Computed properties of Sn2Ge3SSe4 (R3m)

The starting structure is that of GeSe (Fm-3m), with 2/5 of the Ge replaced by Sn and 1/5 of the Se replaced by S in one ordered arrangement.

Method
Structure relaxed by HSE06 in the program VASP. Also run on that structure: mBEEF (VASP). Relaxed separately: r2SCAN (VASP) and the machine-learned potential MACE-MPA-0.

Computing times, on virtual CPUs of a shared AMD EPYC server
Method | k-points | One run
HSE06 (VASP) | 3×3×3 | 5.5 min on 16 CPUs
r2SCAN (VASP) | 7×7×7 | 3.3 min on 4 CPUs
mBEEF (VASP) | 7×7×7 | 6.6 min on 2 CPUs
MACE-MPA-0 | n/a | under 1 s on 1 CPU
One run is the wall time to compute the 10-atom cell from scratch, at fixed geometry with those k-points, plus any analysis of its bands, orbitals and charges, which differs between methods. Semilocal runs correct the energies, forces and stresses of HSE06 (VASP) for a coarse k-mesh, and a single run's time leaves them out.

The formation energy's elemental references include the S8 molecule. mBEEF is a meta-GGA that was fitted to molecules, solids and adsorption together. mBEEF typically makes a semiconductor's gap 0.5 eV too narrow. The HSE06 k-mesh is coarse, which can put its gap about 0.1 eV off.

Structure
The crystal is trigonal, R3m (No. 160, hexagonal axes), with a = 4.003 Å, c = 52.794 Å. Its sites are S 3a (0, 0, 0.3023); Ge 3a (0, 0, 0.5985), 3a (0, 0, 0.7945), 3a (0, 0, 0.3976); Se 3a (0, 0, 0.9067), 3a (0, 0, 0.4998), 3a (0, 0, 0.1029), 3a (0, 0, 0.7059); Sn 3a (0, 0, 0.9956), 3a (0, 0, 0.1962).

Stability
At 0 K, MACE-MPA-0 finds no imaginary vibration in a supercell of 40 atoms.

Properties
Property | HSE06 | r2SCAN | MACE-MPA-0 | mBEEF
Band gap (eV) | 0.51 | 0.39 | n/a | 0.48
Formation energy (eV/atom) | −0.252 | −0.257 | −0.293 | n/a
Volume per atom (Å³) | 24.42 | 24.86 | 24.77 | n/a
Bulk modulus (GPa) | n/a | n/a | 27 | n/a
Harmonic-mean electron mass (m_e) | n/a | 0.286 | n/a | 0.384
Harmonic-mean hole mass (m_e) | n/a | 0.39 | n/a | 0.18

In HSE06 the gap is direct.